Monoclinic YSc3Al2N6 from first principles

The starting structure is that of ScN (Fm-3m), with 1/6 of the Sc replaced by Y and 1/3 of the Sc replaced by Al in one ordered arrangement.

PBE: plane-wave DFT (VASP), gave the structure
PET-MAD-S 1.6: machine-learned potential, relaxed for itself
r2SCAN: meta-GGA DFT (VASP), at the PBE geometry

Computing times, on virtual CPUs of a shared server
Method | k-points | One run
PBE (VASP) | 7×4×7 | 6 min on 1 CPU
r2SCAN (VASP) | 7×4×7 | 3.5 min on 6 CPUs
PET-MAD-S 1.6 | n/a | under 1 s on 1 CPU
One run is the wall time to compute the 12-atom cell from scratch, at fixed geometry with those k-points, plus any analysis of its bands, orbitals and charges, which differs between methods.

data_YSc3Al2N6
_symmetry_space_group_name_H-M 'Cm'
_symmetry_Int_Tables_number 8
_cell_length_a 13.419
_cell_length_b 3.237
_cell_length_c 6.575
_cell_angle_alpha 90
_cell_angle_beta 104.09
_cell_angle_gamma 90
loop_
_atom_site_label
_atom_site_fract_x
_atom_site_fract_y
_atom_site_fract_z
N1 0.8181 0 0.9124
N2 0.1716 0 0.1489
N3 0.5048 0 0.2658
N4 0.8285 0 0.4249
N5 0.1676 0 0.6046
N6 0.5121 0 0.7451
Al1 0.6692 0 0.3177
Al2 0.6671 0 0.7771
Sc1 0.325 0 0.1586
Sc2 0.0009 0 0.4922
Sc3 0.3295 0 0.6539
Y1 0.0057 0 0.9989

Property | Method and value
Band gap (eV) | PBE gives 0.61, r2SCAN gives 1.01
Formation energy (eV/atom) | PBE gives −1.486, PET-MAD-S 1.6 gives −1.771
Volume per atom (Å³) | PBE gives 11.54, PET-MAD-S 1.6 gives 11.38
Bulk modulus (GPa) | PET-MAD-S 1.6 gives 158
Harmonic-mean electron mass (m_e) | PBE gives 0.320

In PBE the gap is indirect; the valence edge is mainly N p; the conduction edge is mainly Sc d and Y d.

At 0 K, PET-MAD-S 1.6 finds no imaginary vibration in a supercell of 24 atoms.